Relaxed structures: Au

In pure Au, one Au atom in 27 was replaced by Ge or In. All runs used one cell of 27 atoms, in which the atoms and the lattice relaxed.

Ge substituting for Au in Au (Fm-3m), 1 in 27, relaxed in r2SCAN:
{"group": "Fm-3m", "cell": {"a": 12.379}, "sites": [["Au", "24e", 0, 0, 0.3336], ["Au", "32f", 0.167, 0.167, 0.333], ["Au", "48h", 0, 0.1661, 0.1661], ["Ge", "4a", 0, 0, 0]]}

Ge substituting for Au in Au (Fm-3m), 1 in 27, relaxed in PBEsol:
{"group": "Fm-3m", "cell": {"a": 12.258}, "sites": [["Au", "24e", 0, 0, 0.3335], ["Au", "32f", 0.167, 0.167, 0.333], ["Au", "48h", 0, 0.1661, 0.1661], ["Ge", "4a", 0, 0, 0]]}

Ge substituting for Au in Au (Fm-3m), 1 in 27, relaxed in HSE06:
{"group": "Fm-3m", "cell": {"a": 12.386}, "sites": [["Au", "24e", 0, 0, 0.3337], ["Au", "32f", 0.167, 0.167, 0.333], ["Au", "48h", 0, 0.1661, 0.1661], ["Ge", "4a", 0, 0, 0]]}
